Relaxed structures: CuI

Films of CuI with (110) faces were cut to different thicknesses. Each has the bulk's composition, and bare surfaces. The in-plane lattice was held at the bulk's, and all atoms relaxed.

The (110) surface of CuI (F-43m), 4.2 Å film, relaxed in PBEsol (GPAW):
4
Lattice="5.9739 0 0 0 4.2242 0 0 0 15.111" pbc="T T F"
I 2.764 2.112 6.309
Cu 1.716 0 7.216
Cu 4.703 2.112 7.895
I 5.751 0 8.802

The (110) surface of CuI (F-43m), 8.4 Å film, relaxed in PBEsol (GPAW):
8
Lattice="5.9739 0 0 0 4.2242 0 0 0 19.3331" pbc="T T F"
I 2.939 2.112 6.317
Cu 1.93 0 7.241
Cu 4.254 2.112 8.52
I 5.812 0 8.65
I 2.825 2.112 10.683
Cu 1.267 0 10.813
Cu 4.917 2.112 12.092
I 5.926 0 13.016

The (110) surface of CuI (F-43m), 10.6 Å film, relaxed in PBEsol (GPAW):
10
Lattice="5.9739 0 0 0 4.2242 0 0 0 21.4441" pbc="T T F"
I 2.959 2.112 6.336
Cu 1.989 0 7.3
Cu 4.273 2.112 8.533
I 5.824 0 8.633
Cu 1.382 0 10.722
I 2.88 2.112 10.722
I 5.824 0 12.811
Cu 4.273 2.112 12.911
Cu 1.989 0 14.145
I 2.959 2.112 15.109
